Relaxed structures: Ga5AlN3P3

In Ga5AlN3P3, one N atom in 9 (next to 3 Al and 1 Ga) was replaced by C, O or Si. All runs used one cell of 36 atoms, in which the atoms and the lattice relaxed.

Ga5AlN3P3 (P3m1), relaxed in r2SCAN:
{"group": "P3m1", "cell": {"a": 3.504, "c": 17.341}, "sites": [["Al", "1a", 0, 0, 0.1691], ["Ga", "1a", 0, 0, 0.5022], ["Ga", "1a", 0, 0, 0.8376], ["Ga", "1b", "1/3", "2/3", 0.0295], ["Ga", "1b", "1/3", "2/3", 0.3102], ["Ga", "1b", "1/3", "2/3", 0.6468], ["N", "1a", 0, 0, 0.061], ["N", "1b", "1/3", "2/3", 0.1967], ["N", "1b", "1/3", "2/3", 0.5339], ["P", "1a", 0, 0, 0.3664], ["P", "1a", 0, 0, 0.7034], ["P", "1b", "1/3", "2/3", 0.8933]]}

Ga5AlN3P3 (P3m1), relaxed in r2SCAN+rVV10:
{"group": "P3m1", "cell": {"a": 3.494, "c": 17.31}, "sites": [["Al", "1a", 0, 0, 0.8308], ["Ga", "1a", 0, 0, 0.1625], ["Ga", "1a", 0, 0, 0.4977], ["Ga", "1c", "2/3", "1/3", 0.3533], ["Ga", "1c", "2/3", "1/3", 0.6899], ["Ga", "1c", "2/3", "1/3", 0.9705], ["N", "1a", 0, 0, 0.9391], ["N", "1c", "2/3", "1/3", 0.4662], ["N", "1c", "2/3", "1/3", 0.8034], ["P", "1a", 0, 0, 0.2965], ["P", "1a", 0, 0, 0.6334], ["P", "1c", "2/3", "1/3", 0.1066]]}

C substituting for N (next to 3 Al and 1 Ga) in Ga5AlN3P3 (P3m1), 1 in 9, relaxed in r2SCAN:
{"group": "P31m", "cell": {"a": 6.04, "c": 17.476}, "sites": [["Al", "3c", 0, 0.3375, 0.1684], ["C", "1a", 0, 0, 0.1919], ["Ga", "1a", 0, 0, 0.0408], ["Ga", "1a", 0, 0, 0.3038], ["Ga", "1a", 0, 0, 0.6452], ["Ga", "2b", "1/3", "2/3", 0.0293], ["Ga", "2b", "1/3", "2/3", 0.3081], ["Ga", "2b", "1/3", "2/3", 0.6465], ["Ga", "3c", 0, 0.328, 0.8372], ["Ga", "3c", 0, 0.3342, 0.502], ["N", "1a", 0, 0, 0.5342], ["N", "2b", "1/3", "2/3", 0.1971], ["N", "2b", "1/3", "2/3", 0.5351], ["N", "3c", 0, 0.3432, 0.0596], ["P", "1a", 0, 0, 0.8987], ["P", "2b", "1/3", "2/3", 0.8926], ["P", "3c", 0, 0.3305, 0.3679], ["P", "3c", 0, 0.3319, 0.7042]]}

C substituting for N (next to 3 Al and 1 Ga) in Ga5AlN3P3 (P3m1), 1 in 9, relaxed in PBEsol:
{"group": "P31m", "cell": {"a": 6.022, "c": 17.485}, "sites": [["Al", "3c", 0, 0.6616, 0.8312], ["C", "1a", 0, 0, 0.8087], ["Ga", "1a", 0, 0, 0.3555], ["Ga", "1a", 0, 0, 0.6967], ["Ga", "1a", 0, 0, 0.9578], ["Ga", "2b", "1/3", "2/3", 0.354], ["Ga", "2b", "1/3", "2/3", 0.6919], ["Ga", "2b", "1/3", "2/3", 0.9706], ["Ga", "3c", 0, 0.6658, 0.4981], ["Ga", "3c", 0, 0.6731, 0.1629], ["N", "1a", 0, 0, 0.4664], ["N", "2b", "1/3", "2/3", 0.4653], ["N", "2b", "1/3", "2/3", 0.803], ["N", "3c", 0, 0.6566, 0.9404], ["P", "1a", 0, 0, 0.1], ["P", "2b", "1/3", "2/3", 0.1071], ["P", "3c", 0, 0.6683, 0.2957], ["P", "3c", 0, 0.6702, 0.6321]]}

C substituting for N (next to 3 Al and 1 Ga) in Ga5AlN3P3 (P3m1), 1 in 9, relaxed in r2SCAN+rVV10:
{"group": "P31m", "cell": {"a": 6.021, "c": 17.449}, "sites": [["Al", "3c", 0, 0.6621, 0.1685], ["C", "1a", 0, 0, 0.1917], ["Ga", "1a", 0, 0, 0.0412], ["Ga", "1a", 0, 0, 0.3037], ["Ga", "1a", 0, 0, 0.6449], ["Ga", "2b", "1/3", "2/3", 0.0293], ["Ga", "2b", "1/3", "2/3", 0.3082], ["Ga", "2b", "1/3", "2/3", 0.6463], ["Ga", "3c", 0, 0.6658, 0.5019], ["Ga", "3c", 0, 0.6724, 0.8372], ["N", "1a", 0, 0, 0.5339], ["N", "2b", "1/3", "2/3", 0.1971], ["N", "2b", "1/3", "2/3", 0.5349], ["N", "3c", 0, 0.6567, 0.0596], ["P", "1a", 0, 0, 0.8992], ["P", "2b", "1/3", "2/3", 0.8927], ["P", "3c", 0, 0.6682, 0.7042], ["P", "3c", 0, 0.6697, 0.368]]}

O substituting for N (next to 3 Al and 1 Ga) in Ga5AlN3P3 (P3m1), 1 in 9, relaxed in r2SCAN:
36
Lattice="0.0571 6.1182 -0.0145 -5.3271 3.0097 0.0145 -0.0714 -0.0412 17.2565" pbc="T T T"
P -3.607 4.012 1.842
P -0.032 4.047 1.878
P -1.789 7.091 1.878
Ga -1.82 3.029 2.81
Ga -3.565 6.051 2.81
Ga 0.016 6.104 2.792
P -0.026 -0.006 5.136
P -1.788 3.036 5.146
P -3.542 6.075 5.146
Ga -3.578 4.029 6.104
Ga -0.004 4.071 6.085
Ga -1.754 7.103 6.085
N -1.806 0.989 8.068
N -3.57 4.033 8.068
N 0.002 4.073 8.054
Ga -1.795 3.028 8.536
Ga -3.553 6.073 8.536
Ga -5.355 3.003 8.614
P -1.746 3.039 10.918
P -3.519 6.11 10.918
P -5.301 3.034 11.096
Ga -1.823 1.015 11.895
Ga -3.465 4.094 11.886
Ga -5.31 7.055 11.895
O -3.017 4.352 13.802
N -0.049 3.938 13.859
N -1.892 7.13 13.859
Al -1.737 2.984 14.357
Al -0.518 5.795 14.377
Al -3.562 6.145 14.357
N -1.876 2.984 16.212
N -3.632 6.025 16.212
N -0.097 6.039 16.152
Ga -3.631 3.998 16.733
Ga -0.056 3.999 16.791
Ga -1.843 7.094 16.791

O substituting for N (next to 3 Al and 1 Ga) in Ga5AlN3P3 (P3m1), 1 in 9, relaxed in PBEsol:
36
Lattice="0.0521 6.1082 -0.0135 -5.3159 3.009 0.0135 -0.0665 -0.0384 17.2402" pbc="T T T"
P -3.599 4.009 1.834
P -0.034 4.041 1.874
P -1.789 7.081 1.874
Ga -1.819 3.026 2.81
Ga -3.56 6.043 2.81
Ga 0.012 6.094 2.793
P -0.026 -0.006 5.129
P -1.786 3.032 5.141
P -3.538 6.068 5.141
Ga -3.572 4.025 6.103
Ga -0.007 4.066 6.085
Ga -1.754 7.092 6.085
N -1.802 0.987 8.068
N -3.566 4.028 8.067
N -0.001 4.068 8.054
Ga -1.792 3.026 8.524
Ga -3.547 6.066 8.524
Ga -5.342 3.003 8.605
P -1.747 3.036 10.901
P -3.515 6.1 10.901
P -5.29 3.033 11.078
Ga -1.821 1.016 11.885
Ga -3.461 4.089 11.885
Ga -5.302 7.046 11.885
N -0.04 3.933 13.847
O -3.008 4.351 13.8
N -1.886 7.129 13.847
Al -1.727 2.982 14.339
Al -3.552 6.144 14.339
Al -0.506 5.795 14.352
N -0.088 6.037 16.139
N -1.865 2.985 16.202
N -3.619 6.023 16.202
Ga -3.622 3.996 16.711
Ga -0.055 3.996 16.772
Ga -1.838 7.085 16.772

O substituting for N (next to 3 Al and 1 Ga) in Ga5AlN3P3 (P3m1), 1 in 9, relaxed in r2SCAN+rVV10:
36
Lattice="0.0548 6.1004 -0.0137 -5.3104 3.0028 0.0137 -0.0676 -0.039 17.2211" pbc="T T T"
P -3.595 4.002 1.834
P -0.032 4.036 1.872
P -1.784 7.071 1.872
Ga -1.815 3.021 2.805
Ga -3.554 6.034 2.805
Ga 0.015 6.086 2.789
P -0.026 -0.006 5.124
P -1.783 3.028 5.134
P -3.533 6.059 5.134
Ga -3.568 4.018 6.094
Ga -0.006 4.059 6.076
Ga -1.751 7.082 6.076
N 0 4.061 8.041
N -1.801 0.986 8.055
N -3.561 4.022 8.055
Ga -1.79 3.021 8.519
Ga -3.542 6.056 8.519
Ga -5.338 2.996 8.597
P -1.743 3.033 10.892
P -3.508 6.09 10.892
P -5.285 3.027 11.068
Ga -1.818 1.015 11.871
Ga -3.458 4.081 11.869
Ga -5.294 7.035 11.871
N -0.043 3.928 13.832
O -3.008 4.341 13.778
N -1.883 7.115 13.832
Al -1.729 2.978 14.326
Al -0.498 5.79 14.339
Al -3.549 6.131 14.326
N -0.088 6.027 16.119
N -1.865 2.979 16.181
N -3.616 6.012 16.181
Ga -3.619 3.988 16.696
Ga -0.053 3.99 16.756
Ga -1.835 7.076 16.756

Si substituting for N (next to 3 Al and 1 Ga) in Ga5AlN3P3 (P3m1), 1 in 9, relaxed in r2SCAN:
{"group": "P31m", "cell": {"a": 6.141, "c": 17.563}, "sites": [["Al", "3c", 0, 0.6123, 0.1629], ["Ga", "1a", 0, 0, 0.0443], ["Ga", "1a", 0, 0, 0.3255], ["Ga", "1a", 0, 0, 0.6446], ["Ga", "2b", "1/3", "2/3", 0.0213], ["Ga", "2b", "1/3", "2/3", 0.3083], ["Ga", "2b", "1/3", "2/3", 0.6496], ["Ga", "3c", 0, 0.6604, 0.505], ["Ga", "3c", 0, 0.6769, 0.8368], ["N", "1a", 0, 0, 0.5339], ["N", "2b", "1/3", "2/3", 0.1971], ["N", "2b", "1/3", "2/3", 0.5385], ["N", "3c", 0, 0.6329, 0.055], ["P", "1a", 0, 0, 0.9004], ["P", "2b", "1/3", "2/3", 0.8868], ["P", "3c", 0, 0.6559, 0.3713], ["P", "3c", 0, 0.6713, 0.7038], ["Si", "1a", 0, 0, 0.1939]]}

Si substituting for N (next to 3 Al and 1 Ga) in Ga5AlN3P3 (P3m1), 1 in 9, relaxed in PBEsol:
{"group": "P31m", "cell": {"a": 6.12, "c": 17.593}, "sites": [["Al", "3c", 0, 0.3882, 0.837], ["Ga", "1a", 0, 0, 0.3565], ["Ga", "1a", 0, 0, 0.6738], ["Ga", "1a", 0, 0, 0.9552], ["Ga", "2b", "1/3", "2/3", 0.3508], ["Ga", "2b", "1/3", "2/3", 0.6923], ["Ga", "2b", "1/3", "2/3", 0.9787], ["Ga", "3c", 0, 0.3218, 0.1636], ["Ga", "3c", 0, 0.3399, 0.4946], ["N", "1a", 0, 0, 0.4669], ["N", "2b", "1/3", "2/3", 0.4616], ["N", "2b", "1/3", "2/3", 0.8032], ["N", "3c", 0, 0.364, 0.9452], ["P", "1a", 0, 0, 0.0987], ["P", "2b", "1/3", "2/3", 0.113], ["P", "3c", 0, 0.3279, 0.296], ["P", "3c", 0, 0.3458, 0.6284], ["Si", "1a", 0, 0, 0.8053]]}

Si substituting for N (next to 3 Al and 1 Ga) in Ga5AlN3P3 (P3m1), 1 in 9, relaxed in r2SCAN+rVV10:
{"group": "P31m", "cell": {"a": 6.121, "c": 17.539}, "sites": [["Al", "3c", 0, 0.3877, 0.8372], ["Ga", "1a", 0, 0, 0.3557], ["Ga", "1a", 0, 0, 0.6742], ["Ga", "1a", 0, 0, 0.9556], ["Ga", "2b", "1/3", "2/3", 0.3504], ["Ga", "2b", "1/3", "2/3", 0.6919], ["Ga", "2b", "1/3", "2/3", 0.9789], ["Ga", "3c", 0, 0.3225, 0.1633], ["Ga", "3c", 0, 0.3397, 0.4949], ["N", "1a", 0, 0, 0.4664], ["N", "2b", "1/3", "2/3", 0.4615], ["N", "2b", "1/3", "2/3", 0.8031], ["N", "3c", 0, 0.3659, 0.9451], ["P", "1a", 0, 0, 0.0991], ["P", "2b", "1/3", "2/3", 0.1132], ["P", "3c", 0, 0.3284, 0.2961], ["P", "3c", 0, 0.3447, 0.6285], ["Si", "1a", 0, 0, 0.8057]]}
